Crystal record: CdPbP2 (R3m)

This crystal was modelled from CdSnP2 (R3m; itself made from InP by substitution) by replacing Sn by Pb.

How was it computed?
GPAW relaxed the cell in PBEsol, with GPAW's PBE PAW data sets, plane waves to 550 eV, Gaussian smearing of 0.1 eV. A copy was also relaxed with the machine-learned potential PET-MAD-S 1.6.

Computing times, on virtual CPUs of a shared server
Method | k-points | One run
PBEsol (GPAW) | 10×10×10 | 3.2 min on 2 CPUs
PET-MAD-S 1.6 | n/a | under 1 s on 1 CPU
One run is the wall time to compute the 4-atom cell from scratch, at fixed geometry with those k-points, plus any analysis of its bands, orbitals and charges, which differs between methods.

The density of states is a broadened average over interpolated bands, and can be 20% or more from the value at the Fermi level itself. The formation energy's elemental references include orthorhombic P. The Fermi velocity is from interpolated bands, which at times puts it 10 to 20% too low.

What does the calculation predict?
Property | Method and value
Formation energy (eV/atom) | PBEsol gives 0.137, PET-MAD-S 1.6 gives 0.046
Volume per atom (Å³) | PBEsol gives 26.46, PET-MAD-S 1.6 gives 27.18
Bulk modulus (GPa) | PET-MAD-S 1.6 gives 54
Density of states at E_F (states/eV per atom) | PBEsol gives 0.20
Mean Fermi velocity (10⁵ m/s) | PBEsol gives 4.0

It has no band gap in PBEsol.

What is known of its stability?
At 0 K, PET-MAD-S 1.6 finds no imaginary vibration in a supercell of 16 atoms. In PBEsol it is unstable against its elements.

Where are the atoms?
The crystal is trigonal, R3m (No. 160, hexagonal axes), with a = 4.233 Å, c = 20.468 Å. Its sites are P 3a (0, 0, 0.1319), 3a (0, 0, 0.6194); Cd 3a (0, 0, 0.4920); Pb 3a (0, 0, 0.0067).